Orthorhombic W2Mo2As3P from first principles

W2Mo2As3P was derived from WMoP2 (Pmm2; itself made from MoP by substitution) by replacing 75% of the P by As in an ordered pattern.

Method
PBEsol: plane-wave DFT, gave the structure
PET-OMat-S: machine-learned potential, relaxed for itself

Computing times, on virtual CPUs of a shared Intel Xeon (Granite Rapids) server
Method | k-points | One run
PBEsol | 9×9×9 | 6.4 min on 1 CPU
PET-OMat-S | n/a | under 1 s on 1 CPU
One run is the wall time to compute the 8-atom cell from scratch, at fixed geometry with those k-points, plus any analysis of its bands, orbitals and charges, which differs between methods.

The density of states is a broadened average over interpolated bands, and can be 20% or more from the value at the Fermi level itself. The formation energy's elemental references include orthorhombic P.

Structure
The crystal is orthorhombic (Fmm2). Its primitive cell in POSCAR format:
W2Mo2As3P
1.0
-3.2955 -3.28 0
-3.2955 3.28 0
3.2955 0 -5.7206
As P Mo W
3 1 2 2
Direct
0.4191 0.9117 0.8307
0.9117 0.4191 0.8307
0.9167 0.9167 0.3334
0.4178 0.4178 0.3356
0.4953 0.9953 0.4907
0.9953 0.4953 0.4907
0.0115 0.0115 0.0108
0.4993 0.4993 0.0108

Properties
Property | PBEsol | PET-OMat-S
Formation energy (eV/atom) | −0.234 | −0.160
Volume per atom (Å³) | 15.46 | 15.92
Bulk modulus (GPa) | n/a | 196
Density of states within 0.4 eV of E_F (states/eV per atom) | 0.44 | n/a

It has no band gap in PBEsol, and the states at the Fermi level are mainly W d and Mo d.

Stability
At 0 K, PET-OMat-S finds no imaginary vibration in a supercell of 64 atoms. Its PBEsol energy of mixing from WMoP2 and WMoAs2 in the Pmm2 structure is +14 meV/atom.